Relaxed structures: W2N3

A uniaxial stress strained W2N3 along [0001]. Positive strain is tensile. The atoms and the rest of the lattice relaxed, so that the only stress is the imposed one.

W2N3 (P63/mmc), relaxed in r2SCAN+D3(BJ) (our DFT code):
{"group": "P6_3/mmc", "cell": {"a": 2.888, "c": 15.386}, "sites": [["N", "2c", "1/3", "2/3", 0.25], ["N", "4f", "1/3", "2/3", 0.0833], ["W", "4f", "1/3", "2/3", 0.6553]]}

W2N3 (P63/mmc), relaxed in optB86b-vdW (VASP):
{"group": "P6_3/mmc", "cell": {"a": 2.903, "c": 15.431}, "sites": [["N", "2c", "1/3", "2/3", 0.25], ["N", "4f", "1/3", "2/3", 0.0825], ["W", "4f", "1/3", "2/3", 0.6552]]}

W2N3 (P63/mmc), relaxed in r2SCAN+D3(BJ)-ATM (our DFT code):
{"group": "P6_3/mmc", "cell": {"a": 2.891, "c": 15.544}, "sites": [["N", "2c", "1/3", "2/3", 0.25], ["N", "4f", "1/3", "2/3", 0.0849], ["W", "4f", "1/3", "2/3", 0.6562]]}

W2N3 (P63/mmc), relaxed in HSE06+D3(BJ) (our DFT code):
{"group": "P6_3/mmc", "cell": {"a": 2.864, "c": 15.001}, "sites": [["N", "2c", "1/3", "2/3", 0.25], ["N", "4f", "1/3", "2/3", 0.08], ["W", "4f", "1/3", "2/3", 0.6536]]}

W2N3 (P63/mmc), +1.2% uniaxial strain along [0001], relaxed in r2SCAN+D3(BJ) (our DFT code):
{"group": "P6_3/mmc", "cell": {"a": 2.888, "c": 15.575}, "sites": [["N", "2c", "1/3", "2/3", 0.25], ["N", "4f", "1/3", "2/3", 0.0851], ["W", "4f", "1/3", "2/3", 0.6563]]}

W2N3 (P63/mmc), +1.2% uniaxial strain along [0001], relaxed in rVV10 (our DFT code):
{"group": "P6_3/mmc", "cell": {"a": 2.934, "c": 15.635}, "sites": [["N", "2c", "1/3", "2/3", 0.25], ["N", "4f", "1/3", "2/3", 0.0836], ["W", "4f", "1/3", "2/3", 0.6551]]}

W2N3 (P63/mmc), +1.2% uniaxial strain along [0001], relaxed in HSE06+D3(BJ) (our DFT code):
{"group": "P6_3/mmc", "cell": {"a": 2.863, "c": 15.185}, "sites": [["N", "2c", "1/3", "2/3", 0.25], ["N", "4f", "1/3", "2/3", 0.0818], ["W", "4f", "1/3", "2/3", 0.6546]]}

W2N3 (P63/mmc), +2.4% uniaxial strain along [0001], relaxed in r2SCAN+D3(BJ) (our DFT code):
{"group": "P6_3/mmc", "cell": {"a": 2.887, "c": 15.76}, "sites": [["N", "2c", "1/3", "2/3", 0.25], ["N", "4f", "1/3", "2/3", 0.0869], ["W", "4f", "1/3", "2/3", 0.6573]]}

W2N3 (P63/mmc), +2.4% uniaxial strain along [0001], relaxed in rVV10 (our DFT code):
{"group": "P6_3/mmc", "cell": {"a": 2.933, "c": 15.82}, "sites": [["N", "2c", "1/3", "2/3", 0.25], ["N", "4f", "1/3", "2/3", 0.0853], ["W", "4f", "1/3", "2/3", 0.6561]]}

W2N3 (P63/mmc), +2.4% uniaxial strain along [0001], relaxed in HSE06+D3(BJ) (our DFT code):
{"group": "P6_3/mmc", "cell": {"a": 2.862, "c": 15.365}, "sites": [["N", "2c", "1/3", "2/3", 0.25], ["N", "4f", "1/3", "2/3", 0.0835], ["W", "4f", "1/3", "2/3", 0.6556]]}

W2N3 (P63/mmc), +3.6% uniaxial strain along [0001], relaxed in r2SCAN+D3(BJ) (our DFT code):
{"group": "P6_3/mmc", "cell": {"a": 2.887, "c": 15.945}, "sites": [["N", "2c", "1/3", "2/3", 0.25], ["N", "4f", "1/3", "2/3", 0.0887], ["W", "4f", "1/3", "2/3", 0.6583]]}

W2N3 (P63/mmc), +3.6% uniaxial strain along [0001], relaxed in rVV10 (our DFT code):
{"group": "P6_3/mmc", "cell": {"a": 2.932, "c": 16.005}, "sites": [["N", "2c", "1/3", "2/3", 0.25], ["N", "4f", "1/3", "2/3", 0.0871], ["W", "4f", "1/3", "2/3", 0.6571]]}

W2N3 (P63/mmc), +3.6% uniaxial strain along [0001], relaxed in optB86b-vdW (VASP):
{"group": "P6_3/mmc", "cell": {"a": 2.901, "c": 15.985}, "sites": [["N", "2c", "1/3", "2/3", 0.25], ["N", "4f", "1/3", "2/3", 0.0878], ["W", "4f", "1/3", "2/3", 0.6583]]}

W2N3 (P63/mmc), +3.6% uniaxial strain along [0001], relaxed in r2SCAN+D3(BJ)-ATM (our DFT code):
{"group": "P6_3/mmc", "cell": {"a": 2.89, "c": 16.103}, "sites": [["N", "2c", "1/3", "2/3", 0.25], ["N", "4f", "1/3", "2/3", 0.0903], ["W", "4f", "1/3", "2/3", 0.6592]]}

W2N3 (P63/mmc), +3.6% uniaxial strain along [0001], relaxed in HSE06+D3(BJ) (our DFT code):
{"group": "P6_3/mmc", "cell": {"a": 2.862, "c": 15.545}, "sites": [["N", "2c", "1/3", "2/3", 0.25], ["N", "4f", "1/3", "2/3", 0.0853], ["W", "4f", "1/3", "2/3", 0.6566]]}

W2N3 (P63/mmc), +3.6% uniaxial strain along [0001], other dimensions held, relaxed in r2SCAN+D3(BJ) (our DFT code):
{"group": "P6_3/mmc", "cell": {"a": 2.888, "c": 15.945}, "sites": [["N", "2c", "1/3", "2/3", 0.25], ["N", "4f", "1/3", "2/3", 0.0887], ["W", "4f", "1/3", "2/3", 0.6583]]}

W2N3 (P63/mmc), +3.6% uniaxial strain along [0001], other dimensions held, relaxed in rVV10 (our DFT code):
{"group": "P6_3/mmc", "cell": {"a": 2.935, "c": 16.005}, "sites": [["N", "2c", "1/3", "2/3", 0.25], ["N", "4f", "1/3", "2/3", 0.0872], ["W", "4f", "1/3", "2/3", 0.6571]]}

W2N3 (P63/mmc), +3.6% uniaxial strain along [0001], other dimensions held, relaxed in HSE06+D3(BJ) (our DFT code):
{"group": "P6_3/mmc", "cell": {"a": 2.864, "c": 15.545}, "sites": [["N", "2c", "1/3", "2/3", 0.25], ["N", "4f", "1/3", "2/3", 0.0854], ["W", "4f", "1/3", "2/3", 0.6566]]}
